Relaxed structures: Ca2NiAuIn4

In Ca2NiAuIn4, every Au atom was replaced by Co, Cu, Pd or Pt. Each began in the structure of Ca2NiAuIn4, and the atoms and the lattice relaxed within its symmetry.

Ca2CoNiIn4 (Amm2), relaxed in PBEsol:
{"group": "Amm2", "cell": {"a": 7.539, "b": 4.257, "c": 10.308}, "sites": [["Ca", "2a", 0, 0, 0.939], ["Ca", "2b", 0.5, 0, 0.0601], ["Co", "2b", 0.5, 0, 0.7818], ["In", "4c", 0.1983, 0, 0.651], ["In", "4c", 0.3037, 0, 0.3493], ["Ni", "2a", 0, 0, 0.2184]]}

Ca2CuNiIn4 (Amm2), relaxed in PBEsol:
{"group": "Amm2", "cell": {"a": 7.479, "b": 4.309, "c": 10.477}, "sites": [["Ca", "2a", 0, 0, 0.9377], ["Ca", "2b", 0.5, 0, 0.0643], ["Cu", "2b", 0.5, 0, 0.7804], ["In", "4c", 0.1949, 0, 0.6469], ["In", "4c", 0.2986, 0, 0.3531], ["Ni", "2a", 0, 0, 0.2177]]}

Ca2NiPdIn4 (Amm2), relaxed in PBEsol:
{"group": "Amm2", "cell": {"a": 7.653, "b": 4.343, "c": 10.327}, "sites": [["Ca", "2a", 0, 0, 0.9376], ["Ca", "2b", 0.5, 0, 0.0646], ["In", "4c", 0.1906, 0, 0.6469], ["In", "4c", 0.2942, 0, 0.3521], ["Ni", "2a", 0, 0, 0.2175], ["Pd", "2b", 0.5, 0, 0.7823]]}

Ca2NiPtIn4 (Amm2), relaxed in PBEsol:
{"group": "Amm2", "cell": {"a": 7.659, "b": 4.331, "c": 10.355}, "sites": [["Ca", "2a", 0, 0, 0.9373], ["Ca", "2b", 0.5, 0, 0.0663], ["In", "4c", 0.1906, 0, 0.6461], ["In", "4c", 0.2931, 0, 0.3525], ["Ni", "2a", 0, 0, 0.217], ["Pt", "2b", 0.5, 0, 0.7825]]}

Ca2NiPtIn4 (Amm2), relaxed in HSE06:
{"group": "Amm2", "cell": {"a": 7.766, "b": 4.383, "c": 10.409}, "sites": [["Ca", "2a", 0, 0, 0.9393], ["Ca", "2b", 0.5, 0, 0.0646], ["In", "4c", 0.19, 0, 0.6478], ["In", "4c", 0.295, 0, 0.3507], ["Ni", "2a", 0, 0, 0.2177], ["Pt", "2b", 0.5, 0, 0.7814]]}

Ca2CoNiIn4 (Amm2), held on the lattice of Ca2NiAuIn4, spin-polarized, relaxed in r2SCAN:
{"group": "Amm2", "cell": {"a": 7.682, "b": 4.418, "c": 10.632}, "sites": [["Ca", "2a", 0, 0, 0.9398], ["Ca", "2b", 0.5, 0, 0.0634], ["Co", "2b", 0.5, 0, 0.7817], ["In", "4c", 0.1929, 0, 0.6507], ["In", "4c", 0.2985, 0, 0.3485], ["Ni", "2a", 0, 0, 0.2169]]}

Ca2CoNiIn4 (Amm2), held on the lattice of Ca2NiAuIn4, spin-polarized, relaxed in PBEsol:
{"group": "Amm2", "cell": {"a": 7.634, "b": 4.378, "c": 10.522}, "sites": [["Ca", "2a", 0, 0, 0.9407], ["Ca", "2b", 0.5, 0, 0.0582], ["Co", "2b", 0.5, 0, 0.7815], ["In", "4c", 0.1976, 0, 0.6543], ["In", "4c", 0.3047, 0, 0.3461], ["Ni", "2a", 0, 0, 0.2187]]}
